Tetragonal MgMn2Pt9 from first principles

This crystal was built from MgTi2Pt9 (P4/mmm) by replacing Ti by Mn.

Method
Structure relaxed by PBEsol in our DFT code. Relaxed separately: the hybrid HSE06 (our DFT code) and the machine-learned potential SevenNet-l3i5.

Computing times, on virtual CPUs of a shared AMD EPYC server
Method | k-points | One run
PBEsol (our DFT code) | 8×8×3 | 68 s on 1 CPU
r2SCAN (VASP) | 8×8×3 | not given
HSE06 (our DFT code) | 8×8×3 | 68 s on 16 CPUs
HISS (our DFT code) | 8×8×3 | 68 s on 16 CPUs
SevenNet-l3i5 | n/a | under 1 s on 1 CPU
One run is the wall time to compute the 12-atom cell from scratch, at fixed geometry with those k-points, plus any analysis of its bands, orbitals and charges, which differs between methods.

The formation energy's elemental references include antiferromagnetic fcc Mn. HSE06 tends to make a metal's bands too wide and its moments too large, so a GGA is often nearer to measurement. The density of states is a broadened average over interpolated bands, and can be 20% or more from the value at the Fermi level itself. Bulk MgMn2Pt9 was computed with parallel spins. At its relaxed geometry under PBEsol, the lower of two antiparallel starts ends within 15 meV per magnetic atom, so the true order is left open.

Structure
The crystal is tetragonal (P4/mmm). Its primitive cell in POSCAR format:
MgMn2Pt9
1.0
3.8819 0 0
0 3.8819 0
0 0 11.6474
Mg Mn Pt
1 2 9
Direct
0 0 0
0 0 0.3333
0 0 0.6667
0.5 0.5 0
0 0.5 0.5
0.5 0 0.5
0.5 0.5 0.3344
0.5 0.5 0.6656
0 0.5 0.1699
0 0.5 0.8301
0.5 0 0.1699
0.5 0 0.8301

Stability
At 0 K, PBEsol finds no imaginary vibration at the zone centre.

Properties
Formation energy (eV/atom): PBEsol gives −0.407, SevenNet-l3i5 gives −0.434
Spin moment per atom (μB): PBEsol gives 0.66, HSE06 gives 0.84
Volume per atom (Å³): PBEsol gives 14.63, SevenNet-l3i5 gives 15.35
Bulk modulus (GPa): SevenNet-l3i5 gives 209
Density of states within 0.4 eV of E_F (states/eV per atom): PBEsol gives 0.78, HSE06 gives 0.53

It has no band gap in PBEsol, and the states at the Fermi level are mainly Pt d. It has none in HSE06 or HISS either. r2SCAN in the program VASP disagrees on the formation energy, giving −0.565 eV/atom.